Relaxed structures: WMoSi4

In WMoSi4, one W atom in 6 (site 2 of 2) was replaced by Nb, Ta or Re. All runs used one cell of 36 atoms, in which the atoms and the lattice relaxed.

WMoSi4 (P2), relaxed in PBEsol (VASP):
{"group": "P2", "cell": {"a": 4.579, "b": 6.588, "c": 7.925, "beta": 90.03}, "sites": [["Mo", "1a", 0, 0.5002, 0], ["Mo", "1b", 0, 0.1666, 0.5], ["Mo", "1d", 0.5, 0.5001, 0.5], ["Si", "2e", 0.0044, 0.1672, 0.168], ["Si", "2e", 0.0046, 0.4994, 0.3323], ["Si", "2e", 0.249, 0.8327, 0.0861], ["Si", "2e", 0.2499, 0.8332, 0.415], ["Si", "2e", 0.495, 0.4999, 0.1686], ["Si", "2e", 0.4954, 0.1676, 0.3326], ["W", "1c", 0.5, 0.1664, 0], ["W", "2e", 0.2501, 0.8334, 0.7497]]}

Nb substituting for W (site 2 of 2) in WMoSi4 (P2), 1 in 6, relaxed in PBEsol (VASP):
36
Lattice="-4.5986 6.5624 0.0042 -4.5986 -6.5624 0.0042 4.5913 0 7.9634" pbc="T T T"
Mo -4.612 -3.279 0.005
Nb -6.898 1.097 0.006
W -2.299 1.091 0.002
Si -3.455 -1.1 0.69
Si -3.458 5.461 0.695
Si -4.573 1.097 1.348
Si -2.322 3.283 1.346
Si -4.581 -5.474 1.351
Si -2.332 -3.278 1.358
W -5.745 -1.093 2.009
W -1.16 -1.103 2.002
Si -2.323 1.098 2.65
Si -4.574 3.277 2.649
Si -2.326 -5.457 2.655
Si -4.579 -3.283 2.654
Si -3.456 -1.092 3.312
Si -3.455 5.468 3.309
Mo -2.307 -3.28 3.998
Mo -4.602 1.103 3.988
Mo -0.004 1.095 3.984
Mo -2.299 3.282 3.974
Si -1.151 -1.094 4.663
Si -1.15 5.47 4.66
Si -2.283 -5.464 5.322
Si -0.032 -3.285 5.323
Si -2.28 1.105 5.317
Si -0.027 3.28 5.318
W -3.459 -1.093 5.967
W 1.153 -1.103 5.965
Si -0.033 -5.466 6.624
Si -2.283 -3.279 6.626
Si -0.025 1.089 6.621
Si -2.273 3.284 6.614
Si -1.148 -1.102 7.277
Si -1.151 5.463 7.282
Mo 0.006 3.283 7.967

Ta substituting for W (site 2 of 2) in WMoSi4 (P2), 1 in 6, relaxed in PBEsol (VASP):
36
Lattice="-4.5987 6.5626 0.0043 -4.5987 -6.5626 0.0043 4.5913 0 7.9632" pbc="T T T"
Mo -4.612 -3.282 0.005
Ta -6.898 1.097 0.006
W -2.299 1.092 0.002
Si -3.455 -1.101 0.69
Si -3.461 5.459 0.697
Si -4.57 1.097 1.35
Si -2.322 3.284 1.346
Si -4.582 -5.476 1.352
Si -2.334 -3.278 1.364
W -5.746 -1.091 2.007
W -1.161 -1.104 2.002
Si -4.572 3.278 2.649
Si -2.325 -5.456 2.656
Si -4.581 -3.283 2.654
Si -2.322 1.098 2.65
Si -3.457 -1.093 3.312
Si -3.455 5.469 3.309
Mo -2.309 -3.279 3.999
Mo -4.602 1.104 3.988
Mo -0.004 1.095 3.984
Mo -2.297 3.284 3.972
Si -1.152 -1.094 4.663
Si -1.149 5.47 4.66
Si -2.284 -5.465 5.322
Si -0.034 -3.285 5.323
Si -2.281 1.107 5.316
Si -0.026 3.28 5.318
W -3.459 -1.091 5.969
W 1.154 -1.104 5.965
Si -0.036 -5.465 6.622
Si -2.284 -3.278 6.626
Si -0.025 1.087 6.62
Si -2.272 3.284 6.608
Si -1.145 -1.103 7.274
Si -1.151 5.462 7.282
Mo 0.006 3.28 7.967

Re substituting for W (site 2 of 2) in WMoSi4 (P2), 1 in 6, relaxed in PBEsol (VASP):
36
Lattice="-4.5785 6.5896 -0.0051 -4.5785 -6.5896 -0.0051 4.5874 0 7.9207" pbc="T T T"
Re -6.868 1.098 -0.008
W -2.289 1.111 -0.003
Mo -4.588 3.288 0.003
Si -3.437 -1.099 0.675
Si -3.432 5.489 0.663
Si -4.558 -5.478 1.327
Si -2.3 -3.297 1.318
Si -4.554 1.099 1.328
Si -2.32 3.293 1.339
W -5.719 -1.104 1.968
W -1.134 -1.09 1.97
Si -2.306 -5.496 2.632
Si -4.549 -3.297 2.622
Si -2.305 1.105 2.631
Si -4.557 3.29 2.625
Si -3.425 -1.102 3.272
Si -3.433 5.491 3.282
Mo -2.274 -3.296 3.938
Mo -4.574 1.085 3.953
Mo 0.004 1.111 3.958
Mo -2.296 3.294 3.973
Si -1.137 -1.098 4.628
Si -1.144 5.488 4.639
Si -2.265 -5.484 5.279
Si -0.012 -3.299 5.286
Si -2.264 1.094 5.278
Si -0.021 3.293 5.288
W -3.429 -1.104 5.938
W 1.143 -1.09 5.946
Si -0.016 -5.49 6.582
Si -2.25 -3.297 6.571
Si -0.012 1.112 6.584
Si -2.27 3.293 6.592
Si -1.137 -1.101 7.247
Si -1.133 5.49 7.235
Mo 0.018 -3.301 7.908
